Monoclinic Li2BaSiSTe3 from first principles

Li2BaSiSTe3 was modelled from Li2BaSiSSe3 (Cm) by replacing Se by Te.

How was it computed?
Structure relaxed by PBEsol in the program GPAW. Also run on that structure: the hybrid HSE06 (VASP). Relaxed separately: the machine-learned potential PET-OMat-S.

Computing times, on virtual CPUs of a shared Intel Xeon server
Method | k-points | One run
PBEsol (GPAW) | 5×5×5 | 1.9 min on 2 CPUs
r2SCAN (GPAW) | 5×5×5 | 4.4 min on 2 CPUs
HSE06 (VASP) | 3×3×3 | not given
HSE12s (VASP) | 3×3×3 | not given
PET-OMat-S | n/a | under 1 s on 1 CPU
One run is the wall time to compute the 8-atom cell from scratch, at fixed geometry with those k-points, plus any analysis of its bands, orbitals and charges, which differs between methods. Semilocal runs correct the energies, forces and stresses of HSE06 (VASP) and HSE12s (VASP) for a coarse k-mesh, and a single run's time leaves them out.

Spin-orbit coupling is left out of the properties listed below, though the crystal holds Te. The formation energy's elemental references include the S8 molecule. The HSE06 k-mesh is coarse, which can put its gap about 0.05 eV off.

What does the calculation predict?
Property | PBEsol | HSE06 | PET-OMat-S
Band gap (eV) | 0.85 | 1.62 | n/a
Formation energy (eV/atom) | −0.989 | n/a | −1.004
Volume per atom (Å³) | 28.21 | n/a | 30.07
Bulk modulus (GPa) | 29 | n/a | 26
Harmonic-mean electron mass (m_e) | 0.348 | 0.345 | n/a
Harmonic-mean hole mass (m_e) | 0.56 | 0.55 | n/a

In PBEsol the gap is direct; the valence edge is mainly Te p; the conduction edge is mainly Si s and Te p. mBEEF in the program VASP has no result, as its relaxation didn't settle in 14 steps.

What is known of its stability?
At 0 K, PBEsol finds no imaginary vibration at the zone centre.

Where are the atoms?
The crystal is monoclinic (Cm). Its primitive cell in fractional coordinates:
a, b, c = 6.767, 6.767, 6.518 Å; α, β, γ = 113.94°, 113.94°, 100.99°
Li 0.7863 0.2466 0.9907
Li 0.2466 0.7863 0.9907
Si 0.9987 0.9987 0.54
S 0.0219 0.0219 0.8864
Te 0.6376 0.6376 0.1199
Te 0.9547 0.3486 0.5098
Te 0.3486 0.9547 0.5098
Ba 0.4766 0.4766 0.4831